Relaxed structures: Mn2FeTe3

Hydrostatic pressure was applied to Mn2FeTe3. The atoms and the lattice relaxed at each pressure.

Mn2FeTe3 (R-3c), at 2 GPa, spin-polarized, relaxed in PBEsol (VASP):
{"group": "R-3c", "cell": {"a": 6.982, "c": 15.246}, "sites": [["Fe", "6b", 0, 0, 0], ["Mn", "12c", 0, 0, 0.1662], ["Te", "18e", 0, 0.3356, 0.75]]}

Mn2FeTe3 (R-3c), at 4 GPa, spin-polarized, relaxed in PBEsol (VASP):
{"group": "R-3c", "cell": {"a": 6.896, "c": 15.096}, "sites": [["Fe", "6b", 0, 0, 0], ["Mn", "12c", 0, 0, 0.1662], ["Te", "18e", 0, 0.3342, 0.75]]}

Mn2FeTe3 (R-3c), at 8 GPa, spin-polarized, relaxed in PBEsol (VASP) (doubtful):
{"group": "R-3c", "cell": {"a": 6.755, "c": 14.926}, "sites": [["Fe", "6b", 0, 0, 0], ["Mn", "12c", 0, 0, 0.1668], ["Te", "18e", 0, 0.3342, 0.75]]}
